Tetragonal AuMnVF6 from first principles

The starting structure is that of LiMnVF6 (P42nm), with Li replaced by Au.

Method
VASP relaxed the atoms and the lattice in PBE+U, with PBE PAW potentials (F, V_pv, Mn_pv, Au), a 520 eV cutoff, Gaussian smearing of 0.05 eV, U = 3.25 eV on V d, U = 3.9 eV on Mn d and 5×5×2 k-points along the computed cell's own vectors. r2SCAN was run once at that geometry, with no U, from the same starting spins. The spins are collinear and spin–orbit coupling is left out, so no moment has an orbital part. An atom's moment is the part within a sphere round it, so the atoms' moments needn't add up to the cell's. In a test, such moments on V to Ni lay typically 0.2 to 0.4 μB from measured ordered moments. In a test, a search of spin orders like the one below ended with antiparallel spins for three in four known antiferromagnets, and with parallel ones for seven in eight ferromagnets.

Computing times, on virtual CPUs of a shared server
Method | k-points | Work | Runs | Total CPU time
PBE+U (VASP) | 5×5×2 | 1 cell of 18 atoms, relaxed | 5 | 74 min
r2SCAN (VASP) | 5×5×2 | 1 cell of 18 atoms, fixed geometry | 1 | 38 min
A total includes any relaxation, mostly from another method's geometry, and further runs for band edges, spin states, other properties or references, whose cells and meshes can differ.

The PBE+U formation energy is against the pure elements, each relaxed by the same method but with no U on V or Mn. It includes the fitted corrections of Wang et al. (2021) that the Materials Project uses: −0.462 eV for each F, −1.700 eV for each V and −1.668 eV for each Mn. In a test on known compounds, such values lay typically 0.05 eV per atom from measured enthalpies, and over 0.18 in one case of ten. It doesn't show whether the crystal is stable against other compounds.

Structure
The crystal is tetragonal, P42nm (No. 102), with a = 5.109 Å, c = 10.157 Å. These and the sites are of the conventional cell, and the computed one has 18 atoms.

Element | Site | Position | Spin moment in PBE+U (μB) | Spin moment in r2SCAN (μB)
F | 4c | 0.2893, 0.2893, 0.0363 | 0.02 | 0.03
F | 4c | 0.3256, 0.3256, 0.3224 | 0.01 | 0.02
F | 4c | 0.2331, 0.7669, 0.1383 | 0.01 | 0.02
V | 2a | 0, 0, 0.6665 | 1.94 | 1.91
Mn | 2a | 0, 0, 0.0056 | 4.68 | 4.62
Au | 2a | 0, 0, 0.3302 | 0.00 | 0.00

Results
Property | Method and value
Net spin moment of the 18-atom cell | PBE+U gives 14.00 μB, r2SCAN gives 14.00 μB
Formation energy | PBE+U gives −2.476 eV/atom
Volume | PBE+U gives 14.73 Å³ per atom

In PBE+U the state given has parallel spins, and a gap at the computed k-points. Its spins started with sizes of 3 μB on V and 5 μB on Mn. The crystal was first relaxed from a start with parallel spins, and two other patterns of signs were then tried at that geometry. The first state is the one given. The nearest other had antiparallel spins that cancel, and lay 5 meV per atom of Mn or V above it. So small a difference leaves the true order open. The relaxation kept the symmetry of the atoms and their starting spins. Any distortions of under 0.02 Å were then averaged out.